Relaxed structures: Ba2CaAl2P4

In Ba2CaAl2P4, one Ca atom in 4 was replaced by Sc or Lu. All runs used one cell of 36 atoms, in which the atoms and the lattice relaxed.

Ba2CaAl2P4 (P-1), relaxed in r2SCAN (our DFT code):
{"group": "P-1", "cell": {"a": 4.028, "b": 7.62, "c": 8.082, "alpha": 70.85, "beta": 75.57, "gamma": 89.98}, "sites": [["Al", "2i", 0.3287, 0.0233, 0.3425], ["Ba", "2i", 0.1234, 0.5425, 0.7542], ["Ca", "1a", 0, 0, 0], ["P", "2i", 0.2108, 0.1731, 0.5781], ["P", "2i", 0.4716, 0.2461, 0.0565]]}

Ba2CaAl2P4 (P-1), relaxed in PBEsol (our DFT code):
{"group": "P-1", "cell": {"a": 3.994, "b": 7.499, "c": 7.963, "alpha": 108.91, "beta": 104.52, "gamma": 90.03}, "sites": [["Al", "2i", 0.3295, 0.0224, 0.6591], ["Ba", "2i", 0.123, 0.545, 0.2475], ["Ca", "1a", 0, 0, 0], ["P", "2i", 0.2111, 0.1781, 0.4216], ["P", "2i", 0.4744, 0.2503, 0.9483]]}

Ba2CaAl2P4 (P-1), relaxed in N12 (VASP):
{"group": "P-1", "cell": {"a": 3.947, "b": 7.5, "c": 7.909, "alpha": 109.45, "beta": 104.44, "gamma": 90.0}, "sites": [["Al", "2i", 0.3279, 0.0243, 0.6558], ["Ba", "2i", 0.1236, 0.5526, 0.2476], ["Ca", "1a", 0, 0, 0], ["P", "2i", 0.2099, 0.1751, 0.4199], ["P", "2i", 0.4742, 0.2481, 0.9484]]}

Ba2CaAl2P4 (P-1), relaxed in r2SCAN+SOC (our DFT code):
{"group": "P-1", "cell": {"a": 4.028, "b": 7.62, "c": 8.083, "alpha": 70.84, "beta": 75.57, "gamma": 89.98}, "sites": [["Al", "2i", 0.3287, 0.0234, 0.3425], ["Ba", "2i", 0.1234, 0.5426, 0.7541], ["Ca", "1a", 0, 0, 0], ["P", "2i", 0.2108, 0.1732, 0.5781], ["P", "2i", 0.4716, 0.2461, 0.0565]]}

Ba2CaAl2P4 (started in P-1), relaxed in HSE06 (our DFT code):
{"group": "C2/m", "cell": {"a": 15.654, "b": 4.019, "c": 7.602, "beta": 109.91}, "sites": [["Al", "4i", 0.1711, 0.5, 0.9767], ["Ba", "4i", 0.1228, 0, 0.5437], ["Ca", "2a", 0, 0, 0], ["P", "4i", 0.028, 0.5, 0.7526], ["P", "4i", 0.2113, 0, 0.1739]]}

Sc substituting for Ca in Ba2CaAl2P4 (P-1), 1 in 4, relaxed in r2SCAN (our DFT code):
{"group": "P-1", "cell": {"a": 9.025, "b": 9.799, "c": 11.077, "alpha": 74.12, "beta": 77.75, "gamma": 71.93}, "sites": [["Al", "2i", 0.0047, 0.653, 0.0122], ["Al", "2i", 0.2449, 0.0964, 0.7395], ["Al", "2i", 0.2541, 0.3963, 0.7661], ["Al", "2i", 0.493, 0.8514, 0.4848], ["Ba", "2i", 0.1152, 0.1342, 0.432], ["Ba", "2i", 0.1344, 0.6192, 0.3198], ["Ba", "2i", 0.3667, 0.8862, 0.1778], ["Ba", "2i", 0.3815, 0.3693, 0.073], ["Ca", "1h", 0.5, 0.5, 0.5], ["Ca", "2i", 0.25, 0.7484, 0.7498], ["P", "2i", 0.0045, 0.5713, 0.8224], ["P", "2i", 0.0192, 0.0274, 0.7466], ["P", "2i", 0.2185, 0.7341, 0.0162], ["P", "2i", 0.2411, 0.1686, 0.9344], ["P", "2i", 0.2549, 0.3205, 0.5735], ["P", "2i", 0.2706, 0.7836, 0.4814], ["P", "2i", 0.4753, 0.4643, 0.7718], ["P", "2i", 0.4944, 0.9242, 0.6794], ["Sc", "1a", 0, 0, 0]]}

Sc substituting for Ca in Ba2CaAl2P4 (P-1), 1 in 4, relaxed in PBEsol (our DFT code):
{"group": "P-1", "cell": {"a": 8.916, "b": 9.672, "c": 10.941, "alpha": 73.69, "beta": 77.82, "gamma": 71.94}, "sites": [["Al", "2i", 0.0054, 0.6546, 0.011], ["Al", "2i", 0.2443, 0.0947, 0.7406], ["Al", "2i", 0.2546, 0.3975, 0.7652], ["Al", "2i", 0.4929, 0.8498, 0.4857], ["Ba", "2i", 0.1164, 0.1337, 0.4331], ["Ba", "2i", 0.1329, 0.6194, 0.3191], ["Ba", "2i", 0.3683, 0.8858, 0.1786], ["Ba", "2i", 0.3797, 0.3702, 0.072], ["Ca", "1h", 0.5, 0.5, 0.5], ["Ca", "2i", 0.2501, 0.7483, 0.7497], ["P", "2i", 0.0024, 0.574, 0.8199], ["P", "2i", 0.015, 0.0262, 0.746], ["P", "2i", 0.2232, 0.7349, 0.0163], ["P", "2i", 0.2429, 0.1657, 0.9369], ["P", "2i", 0.2524, 0.3232, 0.5709], ["P", "2i", 0.2671, 0.7823, 0.4811], ["P", "2i", 0.4793, 0.4651, 0.7716], ["P", "2i", 0.4967, 0.9214, 0.6819], ["Sc", "1a", 0, 0, 0]]}

Sc substituting for Ca in Ba2CaAl2P4 (P-1), 1 in 4, relaxed in N12 (VASP):
{"group": "P-1", "cell": {"a": 8.815, "b": 9.58, "c": 10.87, "alpha": 74.14, "beta": 77.68, "gamma": 72.29}, "sites": [["Al", "2i", 0.005, 0.6528, 0.0126], ["Al", "2i", 0.2445, 0.0964, 0.7398], ["Al", "2i", 0.255, 0.3934, 0.7685], ["Al", "2i", 0.493, 0.853, 0.4833], ["Ba", "2i", 0.1225, 0.1291, 0.4382], ["Ba", "2i", 0.1274, 0.6239, 0.3145], ["Ba", "2i", 0.3732, 0.883, 0.182], ["Ba", "2i", 0.374, 0.3746, 0.068], ["Ca", "1h", 0.5, 0.5, 0.5], ["Ca", "2i", 0.2498, 0.748, 0.7496], ["P", "2i", 0.0052, 0.573, 0.8206], ["P", "2i", 0.0154, 0.0245, 0.7475], ["P", "2i", 0.2226, 0.7369, 0.0148], ["P", "2i", 0.2417, 0.165, 0.9375], ["P", "2i", 0.2549, 0.3223, 0.5727], ["P", "2i", 0.2676, 0.7808, 0.482], ["P", "2i", 0.4791, 0.4662, 0.7706], ["P", "2i", 0.4948, 0.9206, 0.6815], ["Sc", "1a", 0, 0, 0]]}

Sc substituting for Ca in Ba2CaAl2P4 (P-1), 1 in 4, relaxed in r2SCAN+SOC (our DFT code):
{"group": "P-1", "cell": {"a": 9.022, "b": 9.8, "c": 11.078, "alpha": 74.08, "beta": 77.75, "gamma": 71.96}, "sites": [["Al", "2i", 0.0048, 0.6531, 0.0121], ["Al", "2i", 0.2449, 0.0963, 0.7396], ["Al", "2i", 0.2541, 0.3964, 0.766], ["Al", "2i", 0.493, 0.8513, 0.4848], ["Ba", "2i", 0.1153, 0.1342, 0.4321], ["Ba", "2i", 0.1343, 0.6192, 0.3197], ["Ba", "2i", 0.3668, 0.8862, 0.1779], ["Ba", "2i", 0.3814, 0.3692, 0.0729], ["Ca", "1h", 0.5, 0.5, 0.5], ["Ca", "2i", 0.25, 0.7484, 0.7498], ["P", "2i", 0.0046, 0.5713, 0.8224], ["P", "2i", 0.0191, 0.0274, 0.7465], ["P", "2i", 0.2187, 0.7342, 0.0162], ["P", "2i", 0.241, 0.1687, 0.9344], ["P", "2i", 0.255, 0.3204, 0.5736], ["P", "2i", 0.2705, 0.7835, 0.4814], ["P", "2i", 0.4754, 0.4643, 0.7718], ["P", "2i", 0.4944, 0.9241, 0.6793], ["Sc", "1a", 0, 0, 0]]}

Sc substituting for Ca in Ba2CaAl2P4 (P-1), 1 in 4, relaxed in HSE06 (our DFT code):
{"group": "P-1", "cell": {"a": 8.994, "b": 9.783, "c": 11.055, "alpha": 74.07, "beta": 77.85, "gamma": 71.98}, "sites": [["Al", "2i", 0.0049, 0.6538, 0.0116], ["Al", "2i", 0.2449, 0.0952, 0.7401], ["Al", "2i", 0.2542, 0.3965, 0.766], ["Al", "2i", 0.4928, 0.851, 0.485], ["Ba", "2i", 0.1161, 0.1335, 0.4328], ["Ba", "2i", 0.1335, 0.6201, 0.3189], ["Ba", "2i", 0.3675, 0.8857, 0.1785], ["Ba", "2i", 0.3806, 0.3699, 0.0722], ["Ca", "1h", 0.5, 0.5, 0.5], ["Ca", "2i", 0.25, 0.7482, 0.7497], ["P", "2i", 0.0039, 0.571, 0.8223], ["P", "2i", 0.0179, 0.027, 0.7467], ["P", "2i", 0.2195, 0.7348, 0.0163], ["P", "2i", 0.2415, 0.1681, 0.9349], ["P", "2i", 0.2545, 0.3199, 0.5736], ["P", "2i", 0.2694, 0.7835, 0.4809], ["P", "2i", 0.4764, 0.464, 0.7722], ["P", "2i", 0.4952, 0.9238, 0.6796], ["Sc", "1a", 0, 0, 0]]}

Lu substituting for Ca in Ba2CaAl2P4 (P-1), 1 in 4, relaxed in r2SCAN (our DFT code):
{"group": "P-1", "cell": {"a": 9.033, "b": 9.823, "c": 11.107, "alpha": 74.2, "beta": 77.79, "gamma": 72.01}, "sites": [["Al", "2i", 0.0057, 0.6509, 0.0127], ["Al", "2i", 0.2451, 0.0975, 0.7373], ["Al", "2i", 0.2538, 0.3972, 0.7654], ["Al", "2i", 0.4931, 0.8512, 0.4852], ["Ba", "2i", 0.1155, 0.1338, 0.4311], ["Ba", "2i", 0.1349, 0.6184, 0.3204], ["Ba", "2i", 0.3689, 0.8848, 0.1794], ["Ba", "2i", 0.3823, 0.3684, 0.0724], ["Ca", "1h", 0.5, 0.5, 0.5], ["Ca", "2i", 0.2505, 0.7482, 0.7494], ["Lu", "1a", 0, 0, 0], ["P", "2i", 0.0047, 0.5715, 0.8223], ["P", "2i", 0.0202, 0.0286, 0.7413], ["P", "2i", 0.2221, 0.7283, 0.0168], ["P", "2i", 0.2404, 0.1698, 0.9331], ["P", "2i", 0.2551, 0.3208, 0.5732], ["P", "2i", 0.2713, 0.7831, 0.4814], ["P", "2i", 0.4751, 0.4643, 0.7713], ["P", "2i", 0.4942, 0.9249, 0.6788]]}

Lu substituting for Ca in Ba2CaAl2P4 (P-1), 1 in 4, relaxed in PBEsol (our DFT code):
{"group": "P-1", "cell": {"a": 8.925, "b": 9.697, "c": 10.969, "alpha": 73.8, "beta": 77.88, "gamma": 71.98}, "sites": [["Al", "2i", 0.006, 0.6524, 0.0117], ["Al", "2i", 0.2448, 0.0959, 0.7383], ["Al", "2i", 0.2543, 0.3986, 0.7644], ["Al", "2i", 0.493, 0.8497, 0.4861], ["Ba", "2i", 0.1168, 0.1334, 0.4321], ["Ba", "2i", 0.1334, 0.6184, 0.3199], ["Ba", "2i", 0.37, 0.8845, 0.18], ["Ba", "2i", 0.3807, 0.369, 0.0717], ["Ca", "1h", 0.5, 0.5, 0.5], ["Ca", "2i", 0.2504, 0.7482, 0.7495], ["Lu", "1a", 0, 0, 0], ["P", "2i", 0.0025, 0.5743, 0.8198], ["P", "2i", 0.0163, 0.0278, 0.7405], ["P", "2i", 0.2264, 0.7286, 0.0173], ["P", "2i", 0.2427, 0.1672, 0.9355], ["P", "2i", 0.2527, 0.3236, 0.5706], ["P", "2i", 0.2676, 0.7821, 0.4811], ["P", "2i", 0.4792, 0.4653, 0.7713], ["P", "2i", 0.4967, 0.9222, 0.6813]]}

Lu substituting for Ca in Ba2CaAl2P4 (P-1), 1 in 4, relaxed in N12 (VASP):
{"group": "P-1", "cell": {"a": 8.825, "b": 9.612, "c": 10.902, "alpha": 74.33, "beta": 77.73, "gamma": 72.33}, "sites": [["Al", "2i", 0.0058, 0.6505, 0.0133], ["Al", "2i", 0.2447, 0.098, 0.7374], ["Al", "2i", 0.2547, 0.3949, 0.7674], ["Al", "2i", 0.4931, 0.8529, 0.4836], ["Ba", "2i", 0.1229, 0.129, 0.4365], ["Ba", "2i", 0.128, 0.623, 0.3152], ["Ba", "2i", 0.3749, 0.8811, 0.1839], ["Ba", "2i", 0.3754, 0.3729, 0.0676], ["Ca", "1h", 0.5, 0.5, 0.5], ["Ca", "2i", 0.2502, 0.7481, 0.7493], ["Lu", "1a", 0, 0, 0], ["P", "2i", 0.0051, 0.5733, 0.8206], ["P", "2i", 0.0168, 0.0262, 0.741], ["P", "2i", 0.2267, 0.7296, 0.0157], ["P", "2i", 0.2419, 0.1674, 0.9355], ["P", "2i", 0.255, 0.3227, 0.5722], ["P", "2i", 0.2683, 0.7806, 0.4822], ["P", "2i", 0.4788, 0.4667, 0.7701], ["P", "2i", 0.4945, 0.9218, 0.6808]]}

Lu substituting for Ca in Ba2CaAl2P4 (P-1), 1 in 4, relaxed in r2SCAN+SOC (our DFT code):
{"group": "P-1", "cell": {"a": 9.03, "b": 9.823, "c": 11.108, "alpha": 74.16, "beta": 77.79, "gamma": 72.03}, "sites": [["Al", "2i", 0.0057, 0.6511, 0.0126], ["Al", "2i", 0.2451, 0.0973, 0.7374], ["Al", "2i", 0.2538, 0.3973, 0.7654], ["Al", "2i", 0.4931, 0.8511, 0.4852], ["Ba", "2i", 0.1156, 0.1338, 0.4313], ["Ba", "2i", 0.1348, 0.6184, 0.3203], ["Ba", "2i", 0.3689, 0.8848, 0.1795], ["Ba", "2i", 0.3822, 0.3684, 0.0724], ["Ca", "1h", 0.5, 0.5, 0.5], ["Ca", "2i", 0.2504, 0.7482, 0.7494], ["Lu", "1a", 0, 0, 0], ["P", "2i", 0.0047, 0.5714, 0.8224], ["P", "2i", 0.0201, 0.0285, 0.7414], ["P", "2i", 0.2221, 0.7286, 0.0168], ["P", "2i", 0.2404, 0.1698, 0.9331], ["P", "2i", 0.2551, 0.3207, 0.5732], ["P", "2i", 0.2712, 0.783, 0.4814], ["P", "2i", 0.4752, 0.4644, 0.7713], ["P", "2i", 0.4942, 0.9249, 0.6788]]}

Lu substituting for Ca in Ba2CaAl2P4 (P-1), 1 in 4, relaxed in HSE06 (our DFT code):
{"group": "P-1", "cell": {"a": 9.006, "b": 9.815, "c": 11.087, "alpha": 74.19, "beta": 77.9, "gamma": 72.03}, "sites": [["Al", "2i", 0.0058, 0.6513, 0.0124], ["Al", "2i", 0.2452, 0.0968, 0.7374], ["Al", "2i", 0.2539, 0.3977, 0.765], ["Al", "2i", 0.4929, 0.8508, 0.4854], ["Ba", "2i", 0.1164, 0.133, 0.4318], ["Ba", "2i", 0.1341, 0.6192, 0.3196], ["Ba", "2i", 0.3696, 0.8841, 0.1802], ["Ba", "2i", 0.3816, 0.369, 0.0717], ["Ca", "1h", 0.5, 0.5, 0.5], ["Ca", "2i", 0.2505, 0.7481, 0.7494], ["Lu", "1a", 0, 0, 0], ["P", "2i", 0.0041, 0.5713, 0.8222], ["P", "2i", 0.0193, 0.0286, 0.7403], ["P", "2i", 0.2236, 0.7277, 0.0171], ["P", "2i", 0.2411, 0.17, 0.9332], ["P", "2i", 0.2546, 0.3205, 0.5731], ["P", "2i", 0.2703, 0.7831, 0.481], ["P", "2i", 0.4762, 0.4642, 0.7716], ["P", "2i", 0.495, 0.9248, 0.679]]}
